Relaxed structures: Lu2SiO5

Biaxial strain was applied to Lu2SiO5 in the (001) plane. Positive strain is tensile. The atoms and the rest of the lattice relaxed, so that the only stress is the imposed one.

Lu2SiO5 (P21/c), relaxed in PBE (VASP):
{"group": "P2_1/c", "cell": {"a": 9.124, "b": 6.597, "c": 6.692, "beta": 100.11}, "sites": [["Lu", "4e", 0.1493, 0.142, 0.5144], ["Lu", "4e", 0.4622, 0.1171, 0.2774], ["O", "4e", 0.0977, 0.7001, 0.0073], ["O", "4e", 0.1535, 0.0653, 0.8347], ["O", "4e", 0.2081, 0.0612, 0.2135], ["O", "4e", 0.3849, 0.6493, 0.5456], ["O", "4e", 0.3941, 0.1232, 0.5798], ["Si", "4e", 0.2026, 0.5989, 0.5173]]}

Lu2SiO5 (P21/c), -0.75% biaxial strain in the (001) plane, relaxed in PBE (VASP):
{"group": "P2_1/c", "cell": {"a": 9.056, "b": 6.547, "c": 6.727, "beta": 99.57}, "sites": [["Lu", "4e", 0.1497, 0.1422, 0.5186], ["Lu", "4e", 0.4614, 0.117, 0.2785], ["O", "4e", 0.0977, 0.6985, 0.0093], ["O", "4e", 0.1548, 0.0652, 0.8383], ["O", "4e", 0.2067, 0.0606, 0.2159], ["O", "4e", 0.3859, 0.6495, 0.5484], ["O", "4e", 0.3942, 0.1232, 0.5804], ["Si", "4e", 0.2028, 0.5991, 0.5202]]}

Lu2SiO5 (P21/c), -1.5% biaxial strain in the (001) plane, relaxed in PBE (VASP):
{"group": "P2_1/c", "cell": {"a": 8.988, "b": 6.498, "c": 6.767, "beta": 98.76}, "sites": [["Lu", "4e", 0.1502, 0.1425, 0.5258], ["Lu", "4e", 0.4601, 0.1168, 0.2805], ["O", "4e", 0.0975, 0.6969, 0.0134], ["O", "4e", 0.1573, 0.0648, 0.8444], ["O", "4e", 0.2045, 0.0602, 0.2203], ["O", "4e", 0.3868, 0.6498, 0.5538], ["O", "4e", 0.3945, 0.1234, 0.5817], ["Si", "4e", 0.2032, 0.5994, 0.5256]]}

Lu2SiO5 (P21/c), -2.25% biaxial strain in the (001) plane, relaxed in PBE (VASP):
{"group": "P2_1/c", "cell": {"a": 8.923, "b": 6.448, "c": 6.833, "beta": 96.82}, "sites": [["Lu", "4e", 0.1498, 0.143, 0.5465], ["Lu", "4e", 0.4568, 0.1163, 0.2861], ["O", "4e", 0.0967, 0.6946, 0.0276], ["O", "4e", 0.1621, 0.0638, 0.8622], ["O", "4e", 0.1997, 0.0598, 0.2344], ["O", "4e", 0.3866, 0.6513, 0.5686], ["O", "4e", 0.3943, 0.1243, 0.5863], ["Si", "4e", 0.2029, 0.6003, 0.5417]]}

Lu2SiO5 (P21/c), -2.25% biaxial strain in the (001) plane, other dimensions held, relaxed in PBE (VASP):
{"group": "P2_1/c", "cell": {"a": 8.919, "b": 6.448, "c": 6.688, "beta": 99.88}, "sites": [["Lu", "4e", 0.1482, 0.1426, 0.5089], ["Lu", "4e", 0.4627, 0.1174, 0.2749], ["O", "4e", 0.098, 0.6966, 0.0031], ["O", "4e", 0.151, 0.0648, 0.829], ["O", "4e", 0.2076, 0.0587, 0.2094], ["O", "4e", 0.3886, 0.6486, 0.5372], ["O", "4e", 0.3929, 0.1214, 0.5779], ["Si", "4e", 0.2034, 0.5994, 0.5115]]}
